SnGeC4 (P-3m1)

SnGeC4 was derived from SnGeSi4 (P-3m1; itself made from Si by substitution) by replacing Si by C.

r2SCAN: meta-GGA DFT (VASP), gave the structure
PBEsol: plane-wave DFT (GPAW), relaxed for itself
SevenNet-l3i5: machine-learned potential, relaxed for itself

Computing times, on virtual CPUs of a shared Intel Xeon server
Method | k-points | One run
r2SCAN (VASP) | 12×12×2 | not given
PBEsol (GPAW) | 12×12×2 | 2 min on 2 CPUs
LAK (VASP) | 12×12×2 | not given
MS1 (VASP) | 12×12×2 | not given
HSE06 (VASP) | 12×12×2 | not given
HSE12 (VASP) | 12×12×2 | not given
SevenNet-l3i5 | n/a | 1.9 s on 1 CPU
One run is the wall time to compute the 12-atom cell from scratch, at fixed geometry with those k-points, plus any analysis of its bands, orbitals and charges, which differs between methods. HSE06 (VASP) takes its exact exchange from every second k-point along each axis. HSE12 (VASP) takes its exact exchange from every second k-point along each axis.

An atom moved by 1.1 Å as the cell relaxed, so its bonds may not be those that it was built with. The cell's proportions changed by 53% as it relaxed. A machine-learned potential finds that this structure, once disturbed, distorts and gains at least 348 meV per atom. The formation energy's elemental references include diamond-cubic C. The density of states is a broadened average over interpolated bands, and can be 20% or more from the value at the Fermi level itself.

data_SnGeC4
_symmetry_space_group_name_H-M 'P-3m1'
_symmetry_Int_Tables_number 164
_cell_length_a 2.699
_cell_length_b 2.699
_cell_length_c 20.783
_cell_angle_alpha 90
_cell_angle_beta 90
_cell_angle_gamma 120
loop_
_atom_site_label
_atom_site_fract_x
_atom_site_fract_y
_atom_site_fract_z
C1 0.6667 0.3333 0.4393
C2 0 0 0.4623
C3 0 0 0.038
C4 0.3333 0.6667 0.0603
Ge1 0.6667 0.3333 0.3396
Sn1 0.3333 0.6667 0.1714

Property | Method and value
Formation energy (eV/atom) | r2SCAN gives 0.696, PBEsol gives 0.619, SevenNet-l3i5 gives 0.704
Volume per atom (Å³) | r2SCAN gives 10.93, PBEsol gives 10.57, SevenNet-l3i5 gives 11.53
Density of states within 0.4 eV of E_F (states/eV per atom) | r2SCAN gives 0.13, PBEsol gives 0.15

It has no band gap in r2SCAN. It has none in HSE06 or HSE12 either.

At 0 K, SevenNet-l3i5 finds almost no stiffness against one strain. In r2SCAN it is unstable against its elements.